RuW3CN3 (P-6m2)

This crystal was built from NbW3CN3 (P-6m2; itself made from WN by substitution) by replacing Nb by Ru.

We optimised the atoms and lattice with plane-wave r2SCAN in our DFT code, keeping the symmetry. We then ran the hybrid HSE06 (our DFT code) on the result. For comparison we relaxed it with PBEsol (our DFT code) and the machine-learned potential PET-OMAD-S.

Computing times, on virtual CPUs of a shared AMD EPYC server
Method | k-points | One run
r2SCAN (our DFT code) | 7×7×12 | 33 s on 1 CPU
PBEsol (our DFT code) | 7×7×12 | 21 s on 1 CPU
SCAN (VASP) | 7×7×12 | not given
HSE06 (our DFT code) | 6×6×10 | 51 s on 4 CPUs
HSE12 (our DFT code) | 6×6×10 | 66 s on 4 CPUs
PET-OMAD-S | n/a | under 1 s on 1 CPU
PBEsol+DMFT (w2dynamics) | 18×10×10 | not given
One run is the wall time to compute the 8-atom cell from scratch, at fixed geometry with those k-points, plus any analysis of its bands, orbitals and charges, which differs between methods. DMFT's k-points and times are for primitive cells, which can have fewer atoms, and one run covers its bands and all the iterations of its loop.

A machine-learned potential finds that this structure, once disturbed, distorts and gains at least 81 meV per atom. The formation energy's elemental references include diamond-cubic C. HSE06 tends to make a metal's bands too wide and its moments too large, so a GGA is often nearer to measurement. The density of states is a broadened average over interpolated bands, and can be 20% or more from the value at the Fermi level itself.

The crystal is hexagonal (P-6m2). Its primitive cell in POSCAR format:
RuW3CN3
1.0
5.7287 0 0
-2.8643 4.9612 0
0 0 2.8592
C N Ru W
1 3 1 3
Direct
0.3333 0.6667 0
0.3452 0.1726 0
0.8274 0.1726 0
0.8274 0.6548 0
0 0 0.5
0.9956 0.4978 0.5
0.5022 0.0044 0.5
0.5022 0.4978 0.5

Property | Method and value
Formation energy (eV/atom) | r2SCAN gives −0.017, PBEsol gives −0.103, PET-OMAD-S gives −0.095
Volume per atom (Å³) | r2SCAN gives 10.16, PBEsol gives 10.02, PET-OMAD-S gives 10.07
Density of states at E_F (states/eV per atom) | r2SCAN gives 0.51, HSE06 gives 0.40, PBEsol gives 0.51
Highest phonon at Γ (cm⁻¹) | PBEsol gives 662, PET-OMAD-S gives 656

It has no band gap in r2SCAN, and the states at the Fermi level are mainly Ru d and W d. It has none in HSE06 or HSE12 either. BEEF-vdW in the program VASP disagrees on the formation energy, giving 0.105 eV/atom. Dynamical mean-field theory (PBEsol+DMFT in w2dynamics; U = 4.8 eV and J = 0.62 eV on Ru d; a static U of 6 eV on N p) describes the paramagnet at 600 K. Such results depend on U and J, and some true Mott insulators stay metals. The paramagnet is a Fermi liquid. It has a mass enhancement of 1.1 and no large unscreened d moment.

At 0 K, PBEsol finds it unstable, with imaginary vibration at the zone centre (down to 150i cm⁻¹).